Relaxed structures: Sr2PtZn

In Sr2PtZn, every Pt atom was replaced by Cu, Pd or Au. Each began in the structure of Sr2PtZn, and the atoms and the lattice relaxed within its symmetry.

Sr2PtZn (R3m), relaxed in r2SCAN+SOC (our DFT code):
{"group": "R3m", "cell": {"a": 4.41, "c": 23.617}, "sites": [["Pt", "3a", 0, 0, 0.4186], ["Sr", "3a", 0, 0, 0.0014], ["Sr", "3a", 0, 0, 0.1698], ["Zn", "3a", 0, 0, 0.7524]]}

Sr2PtZn (R3m), relaxed in OFR2 (VASP):
{"group": "R3m", "cell": {"a": 4.388, "c": 23.199}, "sites": [["Pt", "3a", 0, 0, 0.5814], ["Sr", "3a", 0, 0, 0.8293], ["Sr", "3a", 0, 0, 0.9995], ["Zn", "3a", 0, 0, 0.2475]]}

Sr2PtZn (R3m), relaxed in HSEsol (our DFT code):
{"group": "R3m", "cell": {"a": 4.392, "c": 23.352}, "sites": [["Pt", "3a", 0, 0, 0.5814], ["Sr", "3a", 0, 0, 0.8295], ["Sr", "3a", 0, 0, 0.9993], ["Zn", "3a", 0, 0, 0.2476]]}

Sr2CuZn (R3m), relaxed in r2SCAN (our DFT code):
{"group": "R3m", "cell": {"a": 4.355, "c": 23.973}, "sites": [["Cu", "3a", 0, 0, 0.4188], ["Sr", "3a", 0, 0, 0.1722], ["Sr", "3a", 0, 0, 0.9989], ["Zn", "3a", 0, 0, 0.7523]]}

Sr2CuZn (R3m), relaxed in PBEsol (our DFT code):
{"group": "R3m", "cell": {"a": 4.315, "c": 23.345}, "sites": [["Cu", "3a", 0, 0, 0.5813], ["Sr", "3a", 0, 0, 0.0013], ["Sr", "3a", 0, 0, 0.8276], ["Zn", "3a", 0, 0, 0.2477]]}

Sr2CuZn (R3m), relaxed in LDA (VASP):
{"group": "R3m", "cell": {"a": 4.256, "c": 22.884}, "sites": [["Cu", "3a", 0, 0, 0.5813], ["Sr", "3a", 0, 0, 0.0016], ["Sr", "3a", 0, 0, 0.8273], ["Zn", "3a", 0, 0, 0.2477]]}

Sr2CuZn (R3m), relaxed in OFR2 (VASP):
{"group": "R3m", "cell": {"a": 4.318, "c": 23.644}, "sites": [["Cu", "3a", 0, 0, 0.4188], ["Sr", "3a", 0, 0, 0.1727], ["Sr", "3a", 0, 0, 0.9985], ["Zn", "3a", 0, 0, 0.7522]]}

Sr2PdZn (R3m), relaxed in LDA (VASP):
{"group": "R3m", "cell": {"a": 4.332, "c": 22.695}, "sites": [["Pd", "3a", 0, 0, 0.4185], ["Sr", "3a", 0, 0, 0.1725], ["Sr", "3a", 0, 0, 0.9987], ["Zn", "3a", 0, 0, 0.7525]]}

Sr2PdZn (R3m), relaxed in r2SCAN+SOC (our DFT code):
{"group": "R3m", "cell": {"a": 4.416, "c": 23.718}, "sites": [["Pd", "3a", 0, 0, 0.4185], ["Sr", "3a", 0, 0, 0.1718], ["Sr", "3a", 0, 0, 0.9994], ["Zn", "3a", 0, 0, 0.7525]]}

Sr2PdZn (R3m), relaxed in OFR2 (VASP):
{"group": "R3m", "cell": {"a": 4.384, "c": 23.381}, "sites": [["Pd", "3a", 0, 0, 0.4185], ["Sr", "3a", 0, 0, 0.1723], ["Sr", "3a", 0, 0, 0.9989], ["Zn", "3a", 0, 0, 0.7524]]}

Sr2AuZn (R3m), relaxed in PBEsol (our DFT code):
{"group": "R3m", "cell": {"a": 4.5, "c": 22.908}, "sites": [["Au", "3a", 0, 0, 0.4187], ["Sr", "3a", 0, 0, 0.1716], ["Sr", "3a", 0, 0, 0.9995], ["Zn", "3a", 0, 0, 0.7524]]}

Sr2AuZn (R3m), relaxed in LDA (VASP):
{"group": "R3m", "cell": {"a": 4.452, "c": 22.437}, "sites": [["Au", "3a", 0, 0, 0.5813], ["Sr", "3a", 0, 0, 0.0009], ["Sr", "3a", 0, 0, 0.828], ["Zn", "3a", 0, 0, 0.2476]]}

Sr2AuZn (R3m), relaxed in r2SCAN+SOC (our DFT code):
{"group": "R3m", "cell": {"a": 4.523, "c": 23.508}, "sites": [["Au", "3a", 0, 0, 0.5813], ["Sr", "3a", 0, 0, 0.8291], ["Sr", "3a", 0, 0, 0.9998], ["Zn", "3a", 0, 0, 0.2476]]}

Sr2AuZn (R3m), relaxed in OFR2 (VASP):
{"group": "R3m", "cell": {"a": 4.495, "c": 23.126}, "sites": [["Au", "3a", 0, 0, 0.5813], ["Sr", "3a", 0, 0, 0.0008], ["Sr", "3a", 0, 0, 0.8281], ["Zn", "3a", 0, 0, 0.2476]]}

Sr2AuZn (R3m), relaxed in HSEsol (our DFT code):
{"group": "R3m", "cell": {"a": 4.543, "c": 23.049}, "sites": [["Au", "3a", 0, 0, 0.4187], ["Sr", "3a", 0, 0, 0.0002], ["Sr", "3a", 0, 0, 0.1709], ["Zn", "3a", 0, 0, 0.7524]]}

Sr2AuZn (R3m), relaxed in HSE06 (our DFT code):
{"group": "R3m", "cell": {"a": 4.602, "c": 23.321}, "sites": [["Au", "3a", 0, 0, 0.5813], ["Sr", "3a", 0, 0, 0], ["Sr", "3a", 0, 0, 0.8289], ["Zn", "3a", 0, 0, 0.2476]]}

Sr2CuZn (R3m), held on the lattice of Sr2PtZn, relaxed in r2SCAN (our DFT code):
{"group": "R3m", "cell": {"a": 4.415, "c": 23.573}, "sites": [["Cu", "3a", 0, 0, 0.5812], ["Sr", "3a", 0, 0, 0.0007], ["Sr", "3a", 0, 0, 0.8282], ["Zn", "3a", 0, 0, 0.2477]]}

Sr2CuZn (R3m), held on the lattice of Sr2PtZn, relaxed in PBEsol (our DFT code):
{"group": "R3m", "cell": {"a": 4.388, "c": 22.97}, "sites": [["Cu", "3a", 0, 0, 0.4187], ["Sr", "3a", 0, 0, 0.1718], ["Sr", "3a", 0, 0, 0.9993], ["Zn", "3a", 0, 0, 0.7523]]}

Sr2CuZn (R3m), held on the lattice of Sr2PtZn, relaxed in LDA (VASP):
{"group": "R3m", "cell": {"a": 4.35, "c": 22.493}, "sites": [["Cu", "3a", 0, 0, 0.4187], ["Sr", "3a", 0, 0, 0.1719], ["Sr", "3a", 0, 0, 0.9992], ["Zn", "3a", 0, 0, 0.7523]]}

Sr2CuZn (R3m), held on the lattice of Sr2PtZn, relaxed in r2SCAN+SOC (our DFT code):
{"group": "R3m", "cell": {"a": 4.41, "c": 23.616}, "sites": [["Cu", "3a", 0, 0, 0.5813], ["Sr", "3a", 0, 0, 0.0007], ["Sr", "3a", 0, 0, 0.8282], ["Zn", "3a", 0, 0, 0.2477]]}

Sr2CuZn (R3m), held on the lattice of Sr2PtZn, relaxed in OFR2 (VASP):
{"group": "R3m", "cell": {"a": 4.389, "c": 23.203}, "sites": [["Cu", "3a", 0, 0, 0.4186], ["Sr", "3a", 0, 0, 0.1722], ["Sr", "3a", 0, 0, 0.999], ["Zn", "3a", 0, 0, 0.7523]]}

Sr2CuZn (R3m), held on the lattice of Sr2PtZn, relaxed in HSE06 (our DFT code):
{"group": "R3m", "cell": {"a": 4.441, "c": 23.653}, "sites": [["Cu", "3a", 0, 0, 0.5813], ["Sr", "3a", 0, 0, 0.0019], ["Sr", "3a", 0, 0, 0.8269], ["Zn", "3a", 0, 0, 0.2477]]}
